Relaxed structures: Ni3Si4

In Ni3Si4, every Ni atom was replaced by Ti, Ru, Pd or Ir. Each began in the structure of Ni3Si4, and the atoms and the lattice relaxed within its symmetry.

Ti3Si4 (C2/m), unstable to distortion according to a learned potential, relaxed in r2SCAN (VASP):
{"group": "C2/m", "cell": {"a": 14.613, "b": 3.542, "c": 4.722, "beta": 108.72}, "sites": [["Si", "4i", 0.1107, 0.5, 0.9005], ["Si", "4i", 0.1264, 0, 0.5794], ["Ti", "2a", 0, 0, 0], ["Ti", "4i", 0.2272, 0, 0.2166]]}

Ti3Si4 (C2/m), unstable to distortion according to a learned potential, relaxed in PBEsol (VASP):
{"group": "C2/m", "cell": {"a": 14.507, "b": 3.539, "c": 4.623, "beta": 108.42}, "sites": [["Si", "4i", 0.1112, 0.5, 0.3077], ["Si", "4i", 0.1241, 0, 0.669], ["Ti", "2a", 0, 0, 0], ["Ti", "4i", 0.2291, 0, 0.2374]]}

Ru3Si4 (C2/m), relaxed in PBEsol (VASP):
{"group": "C2/m", "cell": {"a": 12.331, "b": 2.914, "c": 5.611, "beta": 96.64}, "sites": [["Ru", "2a", 0, 0, 0], ["Ru", "4i", 0.2021, 0, 0.3224], ["Si", "4i", 0.0449, 0.5, 0.3307], ["Si", "4i", 0.1745, 0, 0.8574]]}

Pd3Si4 (C2/m), unstable to distortion according to a learned potential, relaxed in PBEsol (VASP):
{"group": "C2/m", "cell": {"a": 11.835, "b": 3.65, "c": 5.045, "beta": 96.51}, "sites": [["Pd", "2a", 0, 0, 0], ["Pd", "4i", 0.1968, 0, 0.3322], ["Si", "4i", 0.0515, 0.5, 0.3154], ["Si", "4i", 0.1851, 0, 0.8324]]}

Ir3Si4 (C2/m), unstable to distortion according to a learned potential, relaxed in PBEsol (VASP):
{"group": "C2/m", "cell": {"a": 11.771, "b": 3.665, "c": 4.956, "beta": 93.01}, "sites": [["Ir", "2a", 0, 0, 0], ["Ir", "4i", 0.1923, 0, 0.3282], ["Si", "4i", 0.0515, 0.5, 0.3042], ["Si", "4i", 0.1887, 0, 0.8252]]}

Ru3Si4 (C2/m), held on the lattice of Ni3Si4, relaxed in r2SCAN (VASP):
{"group": "C2/m", "cell": {"a": 10.776, "b": 3.612, "c": 4.633, "beta": 104.29}, "sites": [["Ru", "2a", 0, 0, 0], ["Ru", "4i", 0.2391, 0.5, 0.7485], ["Si", "4i", 0.1061, 0, 0.5916], ["Si", "4i", 0.1203, 0.5, 0.218]]}

Ru3Si4 (C2/m), held on the lattice of Ni3Si4, relaxed in PBEsol (VASP):
{"group": "C2/m", "cell": {"a": 10.758, "b": 3.602, "c": 4.632, "beta": 104.49}, "sites": [["Ru", "2a", 0, 0, 0], ["Ru", "4i", 0.2402, 0.5, 0.7521], ["Si", "4i", 0.1065, 0, 0.6018], ["Si", "4i", 0.1191, 0.5, 0.2247]]}
